Computed properties of Pb4Zn3SeTe6 (C2/m)

This crystal was derived from Pb4Cd3SeTe6 (C2/m; itself made from PbTe by substitution) by replacing Cd by Zn.

We optimised the atoms and lattice with plane-wave r2SCAN in our DFT code, keeping the symmetry. We then ran the hybrid HSE06 (VASP) on the result. For comparison we relaxed it with PBEsol (our DFT code).

Computing times, on virtual CPUs of a shared Intel Xeon server
Method | k-points | One run
r2SCAN (our DFT code) | 6×6×2 | 2 min on 4 CPUs
PBEsol (our DFT code) | 6×6×2 | 2.4 min on 2 CPUs
r2SCAN+rVV10 (our DFT code) | 6×6×2 | 3.3 min on 2 CPUs
HSE12+SOC (our DFT code) | 4×4×1 | 15 min on 8 CPUs
HSE06 (VASP) | 4×4×1 | not given
One run is the wall time to compute the 14-atom cell from scratch, at fixed geometry with those k-points, plus any analysis of its bands, orbitals and charges, which differs between methods.

An atom moved by 0.8 Å as the cell relaxed, so its bonds may not be those that it was built with. A machine-learned potential finds that this structure, once disturbed, distorts and gains at least 12 meV per atom. Spin-orbit coupling is left out of the properties listed below, though the crystal holds Pb and Te.

Monoclinic, C2/m (No. 12), with a = 16.111 Å, b = 4.492 Å, c = 12.119 Å, β = 91.6°
Se 2d (0, 1/2, 1/2)
Zn 4i (0.2265, 0, 0.1129), 2a (0, 0, 0)
Te 4i (0.2430, 0, 0.3343), 4i (0.0394, 0, 0.7986), 4i (0.6487, 0, 0.0343)
Pb 4i (0.5786, 0, 0.2830), 4i (0.1351, 0, 0.5680)

Property | r2SCAN | HSE06 | PBEsol
Band gap (eV) | 0.86 | 1.13 | 0.40
Formation energy (eV/atom) | −0.421 | n/a | −0.285
Volume per atom (Å³) | 31.31 | n/a | 29.56
Bulk modulus (GPa) | n/a | n/a | 36
Harmonic-mean electron mass (m_e) | 0.299 | n/a | 0.215
Harmonic-mean hole mass (m_e) | 0.59 | n/a | 0.47

In r2SCAN the valence edge is mainly Te p; the conduction edge is mainly Pb p and Zn s.

At 0 K, r2SCAN finds it unstable, with imaginary vibration at the zone centre (down to 77i cm⁻¹).